Relaxed structures from a DFT study of Ru on Ti's site in BaTiO3 (P4mm)

They can include metastable forms and reference structures, such as a clean host or a free molecule. Learned potentials proposed many of the starting structures, and made any amorphous part.

A periodic cell (Ba12O36RuTi11, charge -2), relaxed in r2SCAN:
60
Lattice="-3.972 -7.944 -4.1134 3.972 -7.944 4.1134 -7.944 3.972 4.1134" pbc="T T T"
Ti -5.925 -5.954 -2.132
O -1.988 -11.945 -2.008
O -3.982 -9.954 -2.009
O -5.972 -7.953 -2.001
O -1.989 -8.034 -2.032
O -7.974 -5.95 -1.996
O -4.064 -5.956 -2.016
Ru -1.986 -5.957 -2.033
Ba -3.985 -7.959 -0.021
Ba -7.97 -3.956 -0.001
Ba -3.963 -3.971 -0.021
O -2.015 -13.898 0.103
O -5.953 -9.93 0.108
O -1.975 -9.94 0.098
O -9.934 -5.988 0.093
O -1.996 -5.962 0.095
O -5.971 -5.946 0.101
O -5.929 -1.986 0.071
O -1.98 -1.973 0.103
Ti -1.987 -9.934 1.98
Ti -5.963 -5.96 1.978
Ti -1.994 -5.966 1.959
Ti -9.937 -5.93 1.985
Ti -5.995 -1.989 1.961
Ti -2.003 -1.985 1.985
O -5.955 -11.931 2.095
O -2.004 -11.898 2.114
O 1.988 -11.824 2.079
O -7.963 -9.927 2.091
Ti -5.954 -9.936 2.075
O -3.954 -9.92 2.085
O -0.01 -9.908 2.091
O -5.947 -7.925 2.092
O -1.992 -7.941 2.101
O 1.985 -7.916 2.104
O -7.925 -5.979 2.108
O -3.967 -5.965 2.1
O -0.012 -5.961 2.091
O -5.932 -3.977 2.099
O -1.988 -3.981 2.099
O -7.854 -1.989 2.072
O -3.944 -1.996 2.099
O -5.94 0 2.104
O -5.956 -9.93 4.049
Ba -7.932 -11.89 4.114
Ba -7.931 -7.973 4.113
Ba -3.987 -7.96 4.118
Ba 0.005 -7.933 4.1
Ba -7.949 -3.967 4.089
Ba -3.951 -3.96 4.102
Ba -0.012 -3.971 4.1
Ba -7.952 0.001 4.09
Ba -3.959 -0.013 4.095
O -1.992 -5.968 4.216
O -5.957 -5.929 4.19
O -5.958 -1.986 4.204
Ti -5.953 -5.983 6.088
Ti -1.972 -5.963 6.092
Ti -5.957 -1.984 6.077
O -3.964 -5.937 6.223

A periodic cell (Ba12O36RuTi11, atomic moments summing to 1.9 μB), relaxed in r2SCAN:
60
Lattice="-3.972 -7.944 -4.1134 3.972 -7.944 4.1134 -7.944 3.972 4.1134" pbc="T T T"
Ti -6.022 -5.961 -2.14
O -1.981 -11.927 -2.008
O -3.971 -9.942 -2.013
O -1.982 -8.009 -2.032
O -5.945 -7.944 -1.99
O -7.92 -5.964 -2.011
O -3.931 -5.963 -1.995
Ru -1.99 -5.959 -2.047
Ba -3.982 -7.956 -0.011
Ba -7.963 -3.951 -0.02
Ba -3.976 -3.972 -0.017
O -1.984 -13.903 0.127
O -5.952 -9.931 0.13
O -1.98 -9.94 0.113
O -9.927 -5.98 0.097
O -1.985 -5.955 0.087
O -5.954 -5.949 0.104
O -5.953 -1.983 0.116
O -1.983 -1.973 0.114
Ti -5.969 -9.936 1.991
Ti -2.003 -9.944 1.958
Ti -9.937 -5.96 1.959
Ti -5.981 -5.966 1.959
Ti -2.011 -5.973 1.978
Ti -5.924 -1.991 1.962
Ti -1.973 -1.99 1.957
O -5.949 -11.935 2.094
O -1.969 -11.919 2.119
O 1.994 -11.851 2.081
O -7.94 -9.93 2.096
O -3.958 -9.933 2.099
O 0.006 -9.918 2.1
O -5.946 -7.928 2.096
O -1.981 -7.941 2.106
O 1.99 -7.929 2.104
O -7.928 -5.967 2.1
O -3.949 -5.952 2.097
O -0.001 -5.955 2.095
O -5.959 -3.956 2.109
O -1.984 -3.962 2.108
O -7.963 -1.98 2.104
O -3.982 -1.978 2.101
O -5.961 0.004 2.108
Ba -7.937 -11.886 4.101
Ba -7.939 -7.975 4.101
Ba -3.989 -7.967 4.09
Ba -0.002 -7.941 4.083
Ba -7.956 -3.974 4.093
Ba -3.969 -3.964 4.089
Ba -0.006 -3.972 4.09
Ba -7.953 0.004 4.096
Ba -3.969 -0.006 4.094
O -5.95 -9.933 4.158
O -1.984 -5.963 4.205
O -5.956 -5.932 4.202
O -5.965 -1.981 4.212
Ti -5.982 -5.957 6.066
Ti -2.032 -5.962 6.07
Ti -5.971 -1.987 6.062
O -3.958 -5.946 6.21

A periodic cell (Ba12O36RuTi11, charge +2, atomic moments summing to 1.9 μB), relaxed in r2SCAN:
60
Lattice="-3.972 -7.944 -4.1134 3.972 -7.944 4.1134 -7.944 3.972 4.1134" pbc="T T T"
Ti -6.068 -5.964 -2.154
Ru -1.987 -5.959 -2.051
O -1.98 -11.903 -2.012
O -3.956 -9.913 -2.011
O -5.927 -7.935 -2
O -1.982 -7.87 -1.992
O -7.93 -5.964 -2.019
O -3.885 -5.955 -1.994
O -1.976 -4.045 -1.997
Ba -3.99 -7.952 0.007
Ba -7.947 -3.963 -0.036
Ba -3.983 -3.963 0
O -1.98 -13.901 0.119
O -5.96 -9.931 0.096
O -1.985 -9.93 0.109
O -9.926 -5.951 0.127
O -5.959 -5.95 0.112
O -1.983 -5.957 0.065
O -5.963 -1.982 0.117
O -1.969 -1.982 0.102
Ti -5.984 -9.934 1.913
Ti -1.935 -1.986 1.937
Ti -2.021 -9.951 1.95
Ti -9.915 -6.043 1.963
Ti -5.971 -5.959 1.951
Ti -2.005 -5.969 1.984
Ti -5.861 -1.983 1.952
O -5.965 -11.921 2.104
O -1.959 -11.926 2.114
O -7.943 -9.929 2.097
O -3.969 -9.935 2.097
O 0.035 -9.948 2.106
O 1.995 -7.954 2.098
O -5.965 -7.941 2.107
O -1.972 -7.936 2.097
O -3.957 -5.953 2.089
O 0.012 -5.959 2.094
O -7.956 -5.941 2.109
O -5.977 -3.955 2.117
O -1.97 -3.966 2.093
O -8.019 -1.99 2.114
O -3.98 -1.978 2.088
O -5.981 -0.003 2.111
Ba -7.95 -7.955 4.096
Ba -3.974 -7.955 4.07
Ba -0.012 -7.94 4.086
Ba -7.949 -3.983 4.104
Ba -3.964 -3.972 4.065
Ba -0.014 -3.98 4.091
Ba -7.943 0 4.105
Ba -3.964 0 4.073
O -5.95 -5.962 4.241
O -1.994 -5.96 4.199
O -5.959 -1.983 4.224
O -5.955 -9.931 4.268
Ti -2.051 -5.957 6.054
Ti -5.987 -5.881 6.077
Ti -5.969 -1.992 6.06
O -3.965 -5.974 6.218
Ba -3.974 -3.954 8.206

A periodic cell (Ba12O36RuTi11, charge +4), relaxed in r2SCAN:
60
Lattice="-3.972 -7.944 -4.1134 3.972 -7.944 4.1134 -7.944 3.972 4.1134" pbc="T T T"
Ti -6.092 -5.96 -2.155
O -1.979 -11.899 -2.03
O -3.939 -9.911 -2.027
O -5.916 -7.939 -2.011
O -1.986 -7.844 -2.039
O -7.935 -5.965 -2.025
O -3.865 -5.952 -2.029
Ru -1.996 -5.961 -2.041
O -1.978 -4.075 -2.027
O -1.986 -5.969 -0.166
Ba -3.974 -11.91 0.001
Ba -0.016 -7.962 0.003
Ba -3.987 -7.947 0.024
Ba -7.918 -3.975 -0.044
Ba -3.98 -3.968 0.021
Ba -0.015 -3.978 0.011
O -1.976 -13.894 0.119
O -5.947 -9.935 0.082
O -1.982 -9.924 0.093
O -9.932 -5.953 0.069
O -5.948 -5.953 0.111
O -5.971 -1.981 0.134
O -1.96 -1.993 0.096
Ti -5.993 -9.929 1.891
Ti -2.032 -9.948 1.948
Ti -1.921 -1.979 1.943
Ti -9.913 -6.075 1.962
Ti -5.963 -5.956 1.953
Ti -5.832 -1.988 1.963
O -5.96 -11.93 2.112
O -1.954 -11.919 2.114
O -7.925 -9.928 2.097
O -3.959 -9.931 2.108
O 0.042 -9.948 2.112
O -5.96 -7.95 2.116
O -1.967 -7.922 2.081
O 1.994 -7.945 2.098
O -3.944 -5.953 2.078
O 0.011 -5.955 2.074
O -7.97 -5.939 2.092
O -5.977 -3.958 2.12
O -1.962 -3.989 2.073
O -8.057 -1.99 2.089
O -3.97 -1.983 2.085
O -5.981 0.008 2.114
Ti -2.006 -5.962 2.257
Ba -0.006 -7.951 4.107
Ba -7.967 -7.935 4.084
Ba -3.966 -7.948 4.085
Ba 3.942 -7.929 4.081
O -1.996 -5.96 4.133
Ba -3.981 -3.964 4.093
Ba -3.951 -0.005 4.075
O -5.954 -5.968 4.249
O -5.973 -1.98 4.219
O -5.958 -9.931 4.328
Ti -6.015 -5.852 6.088
Ti -5.986 -1.996 6.058
O -3.952 -5.974 6.214
Ti -2.074 -5.96 6.192

A periodic cell (Ba12O36RuTi11, charge -1, atomic moments summing to 1 μB), relaxed in r2SCAN:
60
Lattice="-3.972 -7.944 -4.1134 3.972 -7.944 4.1134 -7.944 3.972 4.1134" pbc="T T T"
Ti -5.948 -5.955 -2.151
O -1.985 -11.924 -2.014
O -3.956 -9.935 -2.017
O -1.985 -7.991 -2.04
O -5.959 -7.931 -2.005
O -7.962 -5.956 -2.012
O -4.026 -5.957 -2.026
Ru -1.989 -5.953 -2.047
Ba -3.99 -7.962 -0.019
Ba -7.96 -3.963 -0.017
Ba -3.965 -3.966 -0.023
O -2.011 -13.897 0.098
O -5.955 -9.929 0.062
O -1.973 -9.934 0.102
O -9.929 -5.979 0.086
O -1.995 -5.962 0.089
O -5.969 -5.942 0.106
O -5.935 -1.984 0.074
O -1.981 -1.974 0.12
Ti -5.974 -1.983 1.947
Ti -1.993 -9.931 1.966
Ti -9.943 -5.951 1.963
Ti -5.961 -5.959 1.968
Ti -1.991 -5.963 1.956
Ti -2.006 -1.987 2.012
O -5.961 -11.933 2.08
O -1.99 -11.909 2.111
O 1.986 -11.862 2.073
O -7.964 -9.927 2.079
Ti -5.959 -9.934 2.084
O -3.957 -9.927 2.074
O 0.005 -9.922 2.091
O -5.956 -7.925 2.081
O -1.99 -7.942 2.1
O 1.984 -7.93 2.097
O -7.938 -5.959 2.105
O -3.969 -5.959 2.097
O -0.014 -5.958 2.09
O -5.949 -3.957 2.1
O -1.983 -3.98 2.098
O -7.895 -1.987 2.065
O -3.962 -1.986 2.09
O -5.958 -0.007 2.098
O -5.957 -9.935 4.035
Ba -7.937 -7.963 4.105
Ba -3.989 -7.956 4.102
Ba 0.009 -7.941 4.089
Ba -7.949 -3.969 4.089
Ba -3.955 -3.955 4.095
Ba -0.009 -3.962 4.093
Ba -7.955 0.01 4.089
Ba -3.961 -0.01 4.09
O -1.992 -5.969 4.217
O -5.957 -5.93 4.194
O -5.964 -1.982 4.211
Ti -5.957 -5.957 6.076
Ti -1.975 -5.96 6.083
Ti -5.959 -1.98 6.066
O -3.978 -5.952 6.212
Ba -3.973 -3.96 8.217

A periodic cell (Ba12O36RuTi11, charge +1, atomic moments summing to 2.8 μB), relaxed in r2SCAN:
60
Lattice="-3.972 -7.944 -4.1134 3.972 -7.944 4.1134 -7.944 3.972 4.1134" pbc="T T T"
Ti -6.028 -5.966 -2.154
O -1.974 -11.905 -2.007
O -3.963 -9.93 -2.014
O -5.946 -7.948 -2.003
O -1.978 -7.93 -1.993
O -7.919 -5.955 -2.018
O -3.941 -5.96 -1.994
Ru -1.988 -5.959 -2.049
O -1.975 -3.985 -1.996
Ba -3.986 -7.951 -0.013
Ba -7.959 -3.963 -0.024
Ba -3.984 -3.968 -0.013
O -1.982 -13.901 0.114
O -5.959 -9.93 0.097
O -1.984 -9.932 0.109
O -9.924 -5.955 0.119
O -5.96 -5.956 0.112
O -1.98 -5.957 0.05
O -5.96 -1.981 0.113
O -1.975 -1.981 0.101
Ti -5.986 -9.937 1.919
Ti -1.969 -1.99 1.938
Ti -2.022 -9.952 1.953
Ti -9.935 -6.004 1.962
Ti -5.989 -5.967 1.953
Ti -2.02 -5.975 1.982
Ti -5.916 -1.994 1.956
O -5.948 -11.909 2.105
O -1.972 -11.912 2.115
O -7.929 -9.927 2.101
O -3.963 -9.925 2.101
O 0.023 -9.93 2.104
O 2 -7.95 2.104
O -5.953 -7.944 2.112
O -1.973 -7.926 2.099
O -7.935 -5.958 2.107
O -3.946 -5.958 2.088
O 0.016 -5.956 2.09
O -5.958 -3.964 2.114
O -1.976 -3.973 2.092
O -7.953 -1.984 2.116
O -3.981 -1.984 2.093
O -5.955 0.014 2.107
Ba -7.94 -11.897 4.101
Ba -7.947 -7.96 4.104
Ba -3.984 -7.957 4.09
Ba -0.008 -7.943 4.087
Ba -7.953 -3.983 4.099
Ba -3.972 -3.974 4.072
Ba -0.008 -3.978 4.086
Ba -7.945 0.005 4.094
Ba -3.974 0.002 4.073
O -5.95 -5.957 4.232
O -1.987 -5.954 4.193
O -5.953 -1.983 4.228
O -5.952 -9.929 4.277
Ti -2.039 -5.964 6.056
Ti -5.995 -5.919 6.076
Ti -5.979 -1.991 6.068
O -3.949 -5.953 6.212

A periodic cell (Ba12O36RuTi11, charge +3, atomic moments summing to 0.9 μB), relaxed in r2SCAN:
60
Lattice="-3.972 -7.944 -4.1134 3.972 -7.944 4.1134 -7.944 3.972 4.1134" pbc="T T T"
Ti -6.087 -5.959 -2.147
O -1.979 -11.892 -2.025
O -3.942 -9.916 -2.025
O -5.917 -7.932 -1.999
O -1.987 -7.891 -2.031
O -7.932 -5.966 -2.028
O -3.851 -5.952 -2.021
Ru -1.991 -5.963 -2.036
O -1.979 -4.029 -2.023
O -1.986 -5.965 -0.109
Ba -0.023 -7.953 -0.006
Ba -3.97 -7.944 0.015
Ba -7.944 -3.962 -0.027
Ba -3.962 -3.972 0.007
Ba -0.021 -3.99 0.002
O -1.973 -13.894 0.123
O -5.949 -9.933 0.097
O -1.984 -9.937 0.104
O -9.931 -5.966 0.053
O -5.95 -5.948 0.107
O -5.967 -1.981 0.132
O -1.962 -1.979 0.107
Ti -5.993 -9.924 1.913
Ti -1.921 -1.982 1.944
Ti -2.03 -9.95 1.953
Ti -9.916 -6.045 1.955
Ti -5.967 -5.954 1.95
Ti -5.835 -1.992 1.962
O -5.958 -11.939 2.094
O -1.952 -11.925 2.118
O -7.926 -9.927 2.099
O -3.958 -9.936 2.108
O 0.039 -9.941 2.107
O -5.955 -7.94 2.104
O -1.971 -7.928 2.091
O 1.998 -7.947 2.1
O 0.014 -5.955 2.079
O -7.967 -5.942 2.087
O -3.948 -5.948 2.077
O -5.978 -3.952 2.116
O -1.965 -3.974 2.086
O -8.064 -1.991 2.093
O -3.973 -1.98 2.088
O -5.98 0.003 2.102
Ti -2.01 -5.967 2.229
Ba -3.991 -7.958 4.097
Ba -0.002 -7.952 4.097
Ba -7.947 -7.94 4.087
O -1.996 -5.963 4.12
Ba -3.984 -3.963 4.096
Ba -0.007 -3.968 4.105
Ba -3.961 -0.008 4.084
O -5.954 -5.949 4.23
O -5.969 -1.98 4.217
O -5.961 -9.934 4.291
Ti -6.016 -5.886 6.066
Ti -5.989 -1.999 6.057
O -3.95 -5.971 6.207
Ti -2.075 -5.96 6.196
Ba -3.982 -3.955 8.205

A periodic cell (Ba12O36RuTi11, charge +3, atomic moments summing to 0.9 μB), relaxed in r2SCAN:
60
Lattice="-3.972 -7.944 -4.1134 3.972 -7.944 4.1134 -7.944 3.972 4.1134" pbc="T T T"
Ti -6.064 -5.998 -2.127
O -1.944 -11.913 -2.01
O -3.919 -9.918 -2.009
O -5.886 -7.913 -1.991
O -1.954 -7.871 -1.992
O -7.903 -5.969 -2.014
O -3.791 -5.955 -1.954
O -1.945 -4.049 -2
Ba -3.95 -7.971 0.013
Ba -7.909 -7.949 -0.023
Ba -7.913 -3.985 -0.026
Ba -3.947 -3.963 0.012
O -1.915 -13.903 0.145
O -5.925 -9.938 0.081
O -1.955 -9.945 0.119
O -9.891 -5.959 0.128
O -5.919 -5.954 0.108
O -1.946 -5.97 0.052
O -1.932 -1.984 0.105
O -5.961 -1.985 0.153
Ti -5.957 -9.946 1.886
Ti -1.884 -2.022 1.946
Ti -1.995 -9.994 1.959
Ti -9.884 -6.065 1.961
Ti -5.942 -5.963 1.957
Ti -1.976 -6.009 1.999
Ti -5.792 -1.98 1.987
O -5.926 -11.927 2.104
O -1.922 -11.917 2.128
O -7.891 -9.937 2.105
O -3.939 -9.945 2.112
O 0.067 -9.948 2.116
O -5.922 -7.953 2.105
O 2.033 -7.953 2.105
O -1.941 -7.918 2.103
O -7.923 -5.953 2.112
O -3.917 -5.953 2.088
O 0.055 -5.961 2.095
O -5.949 -3.963 2.125
O -1.935 -3.947 2.092
Ru -9.898 -1.995 2.063
O -3.945 -1.976 2.088
O -5.952 -0.018 2.121
O -8.057 -2 2.159
Ba 0.022 -7.953 4.08
Ba -7.916 -7.948 4.087
Ba -3.941 -7.948 4.071
Ba -7.916 -4.005 4.116
Ba -3.942 -3.987 4.074
Ba 0.022 -4 4.085
Ba -7.904 -0.002 4.112
O -5.919 -5.971 4.246
O -1.964 -5.968 4.202
O -5.931 -1.992 4.219
O -5.928 -9.938 4.328
Ti -2.035 -5.962 6.062
Ti -5.963 -5.888 6.08
Ti -5.944 -2.01 6.058
O -3.933 -5.98 6.221
Ba -3.942 -3.983 8.199

A periodic cell (Ba26O78RuTi25, charge -2), relaxed in r2SCAN:
130
Lattice="11.9159 3.972 0 0 11.9159 -4.1134 3.972 0 12.3402" pbc="T T T"
Ti 9.924 9.934 -2.151
Ti 5.946 9.938 -2.147
Ti 1.974 9.969 -2.144
Ti 9.911 13.914 -2.15
O 1.988 7.919 -2.008
O 5.966 7.931 -1.995
O 3.994 9.91 -2.002
O 7.955 9.912 -1.996
O 11.912 9.915 -1.995
O 1.988 11.833 -2.033
O 5.977 11.894 -1.999
O 9.929 11.898 -1.998
O 7.969 13.892 -1.996
O 11.908 13.883 -2
O 1.985 1.983 -0.059
Ba 0.023 0.026 0.004
Ba 3.947 3.949 0
Ba 7.942 3.973 -0.015
Ba 3.97 7.937 -0.018
Ba 7.946 7.939 -0.016
Ba 11.943 7.921 -0.001
Ba 3.971 11.922 -0.025
Ba 7.94 11.919 -0.017
Ba 11.922 11.911 -0.022
O 5.983 1.983 0.1
O 1.986 5.977 0.098
O 5.953 5.957 0.115
O 9.907 5.961 0.097
O 1.991 9.93 0.108
O 5.959 9.934 0.122
O 9.931 9.93 0.122
O 9.938 13.907 0.124
Ti 5.921 1.984 1.973
Ti 1.999 5.913 1.97
Ti 5.975 5.947 1.964
Ti 9.966 5.956 1.971
Ti 1.992 9.908 1.963
Ti 5.963 9.922 1.973
Ti 9.942 9.92 1.965
Ti 9.928 13.893 1.972
Ru 1.986 1.985 2.082
O 4.057 1.981 2.085
O 5.971 3.984 2.112
O 9.915 3.962 2.112
O 1.987 4.054 2.087
O 3.981 5.979 2.115
O 7.919 5.972 2.116
O 11.83 5.962 2.087
O 1.988 7.983 2.113
O 5.959 7.964 2.115
O 9.913 7.97 2.116
O 3.975 9.952 2.113
O 7.938 9.952 2.119
O 11.898 9.954 2.116
O 5.956 11.925 2.116
O 9.925 11.936 2.119
O 11.921 13.921 2.11
Ba 3.975 3.961 4.085
Ba 7.936 3.967 4.096
Ba 11.921 3.973 4.08
Ba 7.938 7.949 4.095
Ba 11.92 7.937 4.081
Ba 3.975 7.95 4.092
Ba 3.986 11.933 4.106
Ba 7.925 11.934 4.109
Ba 11.915 11.921 4.092
O 1.984 1.987 4.215
O 5.967 1.985 4.246
O 5.951 5.956 4.234
O 9.918 5.959 4.228
O 5.957 9.923 4.239
O 9.933 9.93 4.237
O 13.901 9.938 4.225
O 9.945 13.905 4.237
O 13.908 13.909 4.235
Ti 5.952 1.982 6.119
Ti 13.901 5.946 6.08
Ti 5.953 5.964 6.087
Ti 9.925 5.951 6.08
Ti 5.947 9.945 6.104
Ti 9.921 9.935 6.08
Ti 13.901 9.921 6.075
Ti 9.918 13.908 6.098
Ti 13.896 13.909 6.083
O 3.97 1.994 6.215
O 7.955 1.997 6.228
O 5.955 3.976 6.225
O 9.932 3.984 6.227
O 13.902 3.986 6.217
O 3.967 5.953 6.224
O 7.941 5.958 6.226
O 11.908 5.964 6.211
O 5.957 7.93 6.223
O 9.933 7.944 6.227
O 13.901 7.951 6.213
O 3.976 9.929 6.235
O 7.953 9.928 6.234
O 11.921 9.927 6.224
O 5.96 11.888 6.212
O 9.937 11.911 6.235
O 13.907 11.917 6.227
O 11.935 13.901 6.224
Ba 3.988 3.958 8.221
Ba 7.923 3.96 8.223
Ba 11.916 3.974 8.207
Ba 3.973 7.947 8.215
Ba 7.935 7.945 8.212
Ba 11.917 7.941 8.206
Ba 7.917 11.941 8.228
Ba 11.916 11.921 8.209
O 5.957 1.985 8.34
O 5.953 5.96 8.339
O 9.927 5.957 8.342
O 13.891 5.96 8.335
O 5.96 9.909 8.317
O 9.934 9.929 8.346
O 13.901 9.925 8.342
O 13.907 13.905 8.342
Ti 5.949 5.978 10.206
Ti 9.924 5.961 10.193
Ti 13.903 5.963 10.207
O 3.945 1.981 10.321
Ti 5.952 2 10.319
O 7.975 1.981 10.324
O 5.959 3.983 10.326
O 13.906 3.972 10.348
O 7.95 5.947 10.343
O 11.908 5.95 10.333
O 13.902 7.936 10.347
O 9.935 3.968 10.351

A periodic cell (Ba26O78RuTi25, atomic moments summing to 1.9 μB), relaxed in r2SCAN:
130
Lattice="11.9159 3.972 0 0 11.9159 -4.1134 3.972 0 12.3402" pbc="T T T"
Ti 1.984 9.932 -2.166
Ti 5.948 9.926 -2.159
Ti 9.922 9.924 -2.158
Ti 9.943 13.899 -2.158
O 1.982 7.946 -2.018
O 5.959 7.944 -2.006
O 3.976 9.923 -2.007
O 7.939 9.934 -2.004
O 11.908 9.932 -2.007
O 1.981 11.864 -2.034
O 5.948 11.925 -1.997
O 9.918 11.921 -2.004
O 7.932 13.907 -2.004
O 11.906 13.894 -2.007
Ba 3.947 3.956 -0.023
Ba 7.936 3.971 -0.037
Ba 3.966 7.944 -0.034
Ba 7.936 7.947 -0.033
Ba 11.927 7.928 -0.021
Ba 3.969 11.906 -0.019
Ba 7.938 11.911 -0.021
Ba 11.912 11.913 -0.031
O 1.981 1.986 0.058
O 5.954 1.986 0.127
O 1.981 5.984 0.097
O 5.956 5.958 0.119
O 9.924 5.958 0.125
O 1.982 9.925 0.117
O 5.954 9.931 0.121
O 9.924 9.927 0.117
O 9.923 13.903 0.115
Ti 1.973 5.954 1.949
Ti 5.993 1.984 1.963
Ti 5.925 5.96 1.955
Ti 9.874 5.956 1.963
Ti 1.98 9.922 1.958
Ti 5.951 9.926 1.964
Ti 9.925 9.928 1.956
Ti 9.92 13.897 1.958
Ru 1.981 1.986 2.07
O 3.942 1.988 2.111
O 1.984 4.028 2.082
O 5.948 3.971 2.117
O 9.931 3.977 2.118
O 3.976 5.969 2.108
O 7.95 5.955 2.109
O 11.944 5.958 2.111
O 5.961 7.94 2.111
O 9.933 7.937 2.118
O 1.984 7.952 2.108
O 3.972 9.931 2.11
O 7.944 9.928 2.113
O 11.909 9.94 2.108
O 5.954 11.917 2.114
O 9.923 11.916 2.109
O 11.911 13.905 2.106
Ba 3.967 3.979 4.097
Ba 7.935 3.97 4.1
Ba 11.912 3.964 4.093
Ba 3.964 7.948 4.091
Ba 7.934 7.948 4.096
Ba 11.907 7.952 4.094
Ba 3.974 11.921 4.091
Ba 7.931 11.92 4.093
Ba 11.911 11.919 4.087
O 1.982 1.986 4.207
O 5.946 1.984 4.231
O 5.954 5.955 4.226
O 9.931 5.957 4.221
O 5.952 9.922 4.227
O 9.927 9.93 4.232
O 13.897 9.937 4.231
O 9.928 13.901 4.226
O 13.897 13.906 4.232
Ti 5.948 1.983 6.079
Ti 5.948 5.962 6.074
Ti 9.92 5.956 6.067
Ti 13.895 5.955 6.086
Ti 5.947 9.93 6.08
Ti 9.917 9.933 6.074
Ti 13.892 9.93 6.072
Ti 9.919 13.9 6.067
Ti 13.895 13.906 6.073
O 3.961 1.985 6.217
O 7.936 1.986 6.222
O 5.951 3.968 6.223
O 9.928 3.973 6.22
O 13.899 3.975 6.218
O 3.969 5.955 6.22
O 7.947 5.954 6.218
O 11.921 5.957 6.212
O 5.953 7.934 6.215
O 9.93 7.941 6.222
O 13.897 7.944 6.217
O 3.966 9.93 6.224
O 7.944 9.928 6.223
O 11.914 9.929 6.222
O 5.953 11.9 6.209
O 9.928 11.917 6.224
O 13.898 11.918 6.225
O 11.913 13.903 6.224
Ba 3.974 3.966 8.203
Ba 7.929 3.964 8.204
Ba 11.908 3.97 8.197
Ba 3.966 7.941 8.196
Ba 7.937 7.942 8.197
Ba 11.908 7.942 8.198
Ba 7.921 11.93 8.208
Ba 11.912 11.912 8.195
O 5.954 5.962 8.334
O 9.928 5.955 8.337
O 13.893 5.957 8.324
O 5.953 9.906 8.319
O 9.928 9.931 8.343
O 13.895 9.926 8.342
O 13.894 13.906 8.347
O 5.95 1.984 8.368
Ti 5.949 1.985 10.235
Ti 5.948 5.961 10.184
Ti 9.919 5.954 10.18
Ti 13.895 5.956 10.177
O 3.957 1.987 10.329
O 7.95 1.985 10.332
O 5.952 3.987 10.321
O 9.927 3.972 10.336
O 13.897 3.977 10.333
O 7.946 5.959 10.333
O 11.917 5.957 10.332
O 13.895 7.942 10.332
Ba 3.984 0.016 12.321

A periodic cell (Ba26O78RuTi25, charge +2, atomic moments summing to 1.8 μB), relaxed in r2SCAN:
130
Lattice="11.9159 3.972 0 0 11.9159 -4.1134 3.972 0 12.3402" pbc="T T T"
Ti 5.969 9.925 -2.156
Ti 9.934 9.918 -2.161
Ti 9.987 13.891 -2.159
Ti 2.007 9.83 -2.147
O 1.983 7.971 -2.003
O 5.949 7.961 -2.001
O 7.939 9.945 -2.005
O 11.918 9.935 -1.998
O 3.953 9.962 -1.994
O 5.934 11.94 -1.992
O 9.936 11.934 -2.002
O 1.983 12.004 -1.988
O 7.932 13.911 -2.01
O 11.923 13.931 -1.996
Ba 3.972 3.965 -0.023
Ba 7.942 3.975 -0.043
Ba 3.978 7.944 -0.027
Ba 7.936 7.944 -0.033
Ba 11.902 7.937 -0.02
Ba 3.991 11.908 -0.003
Ba 7.948 11.905 -0.02
Ba 11.902 11.909 -0.02
O 5.951 1.989 0.129
O 1.986 5.95 0.13
O 5.951 5.953 0.128
O 9.934 5.956 0.125
O 1.982 9.937 0.11
O 5.956 9.927 0.126
O 9.93 9.92 0.124
O 9.927 13.896 0.118
O 1.982 1.988 0.157
Ti 6.063 1.984 1.966
Ti 5.898 5.96 1.962
Ti 9.824 5.951 1.966
Ti 1.959 6.054 1.969
Ti 5.947 9.931 1.964
Ti 9.909 9.925 1.962
Ti 1.978 9.985 1.951
Ti 9.924 13.898 1.957
Ru 1.984 1.986 2.067
O 3.882 1.986 2.12
O 1.985 3.885 2.124
O 5.934 3.957 2.123
O 9.953 3.985 2.122
O 3.965 5.926 2.118
O 7.957 5.945 2.106
O 12.003 5.956 2.122
O 1.987 7.918 2.104
O 5.951 7.923 2.116
O 9.954 7.917 2.121
O 3.967 9.919 2.107
O 7.951 9.91 2.112
O 11.936 9.896 2.117
O 5.957 11.903 2.111
O 9.937 11.896 2.109
O 7.943 13.89 2.105
O 11.922 13.891 2.107
O 13.903 15.876 2.098
Ba 3.984 3.979 4.118
Ba 7.943 3.967 4.102
Ba 11.897 3.966 4.116
Ba 7.936 7.944 4.097
Ba 3.972 7.952 4.1
Ba 11.893 7.954 4.118
Ba 3.972 11.909 4.089
Ba 7.944 11.906 4.087
Ba 11.904 11.922 4.096
O 1.985 1.983 4.196
O 5.951 1.981 4.223
O 5.959 5.953 4.231
O 9.936 5.953 4.224
O 5.958 9.927 4.239
O 9.928 9.927 4.235
O 13.903 9.918 4.218
O 9.926 13.897 4.235
O 13.9 13.901 4.227
Ti 5.959 1.983 6.066
Ti 5.951 5.956 6.07
Ti 9.917 5.959 6.069
Ti 13.895 5.984 6.101
Ti 5.952 9.922 6.08
Ti 9.918 9.931 6.075
Ti 13.891 9.943 6.062
Ti 9.922 13.894 6.072
Ti 13.896 13.91 6.065
O 3.965 1.976 6.213
O 5.958 3.963 6.221
O 9.934 3.962 6.22
O 3.975 5.951 6.219
O 7.952 5.951 6.221
O 11.929 5.95 6.214
O 5.958 7.942 6.229
O 9.933 7.939 6.225
O 13.904 7.931 6.212
O 3.972 9.935 6.227
O 7.945 9.932 6.23
O 11.923 9.927 6.219
O 5.956 11.925 6.23
O 9.928 11.918 6.228
O 13.905 11.912 6.218
O 11.918 13.906 6.224
Ba 3.971 3.971 8.195
Ba 7.947 3.964 8.194
Ba 11.905 3.971 8.201
Ba 3.971 7.932 8.189
Ba 7.949 7.935 8.194
Ba 11.908 7.947 8.199
Ba 7.947 11.915 8.206
Ba 11.923 11.912 8.191
O 5.956 1.981 8.338
O 9.928 5.957 8.345
O 13.902 5.957 8.309
O 13.904 9.928 8.345
O 5.959 5.952 8.354
O 5.955 9.941 8.358
O 9.926 9.938 8.351
O 13.908 13.909 8.351
Ti 5.956 1.956 10.159
Ti 5.957 5.891 10.188
Ti 9.919 5.947 10.181
Ti 13.895 5.955 10.173
O 3.973 1.993 10.332
O 7.935 1.991 10.342
O 5.955 3.978 10.344
O 9.925 3.98 10.339
O 13.904 3.981 10.328
O 7.94 5.964 10.343
O 11.922 5.966 10.329
O 13.902 7.95 10.33
Ba 3.969 0.004 12.312
